Crystal record: Na2HPS4 (Cm)

Na2HPS4 was derived from Ag2HPS4 (P1) by replacing Ag by Au, then replacing Au by Na.

The geometry is from r2SCAN (our DFT code, 500 eV cutoff) under symmetry constraints. Values from the hybrid HSE06 (VASP) and PBEsol (our DFT code) follow a separate relaxation.

Computing times, on virtual CPUs of a shared AMD EPYC server
Method | k-points | One run
r2SCAN (our DFT code) | 5×5×5 | 58 s on 1 CPU
PBEsol (our DFT code) | 5×5×5 | 26 s on 1 CPU
DD-r2SCANH (VASP) | 3×3×3 | not given
HSE06 (VASP) | 3×3×3 | not given
One run is the wall time to compute the 8-atom cell from scratch, at fixed geometry with those k-points, plus any analysis of its bands, orbitals and charges, which differs between methods. One run of DD-r2SCANH (VASP) leaves out the run for its permittivity. Semilocal runs correct the energies, forces and stresses of HSE06 (VASP) for a coarse k-mesh, and a single run's time leaves them out.

An atom moved by 1.8 Å as the cell relaxed, so its bonds may not be those that it was built with. The cell's proportions changed by 120% as it relaxed. The formation energy's elemental references include orthorhombic P and the S8 molecule. The HSE06 k-mesh is coarse, which can put its gap about 0.05 eV off.

data_Na2HPS4
_symmetry_space_group_name_H-M 'Cm'
_symmetry_Int_Tables_number 8
_cell_length_a 8.04
_cell_length_b 10.223
_cell_length_c 5.823
_cell_angle_alpha 90
_cell_angle_beta 130.26
_cell_angle_gamma 90
loop_
_atom_site_label
_atom_site_fract_x
_atom_site_fract_y
_atom_site_fract_z
H1 0.5101 0 0.4923
P1 0.8098 0 0.0991
S1 0.4498 0.3306 0.1191
S2 0.4735 0 0.6898
S3 0.7643 0 0.4008
Na1 0.0176 0.218 0.6847

Property | r2SCAN | HSE06 | PBEsol
Band gap (eV) | 2.85 | 3.84 | 2.38
Formation energy (eV/atom) | −0.785 | −0.723 | −0.669
Volume per atom (Å³) | 22.82 | 23.65 | 22.23
Mean static permittivity | 6.5 | n/a | 7.2
Bulk modulus (GPa) | n/a | n/a | 13

In r2SCAN the gap is direct; the valence edge is mainly S p; the conduction edge is mainly S p and P s. The hybrid DD-r2SCANH in the program VASP disagrees on the band gap, giving 4.89 eV.

At 0 K, r2SCAN finds no imaginary vibration at the zone centre.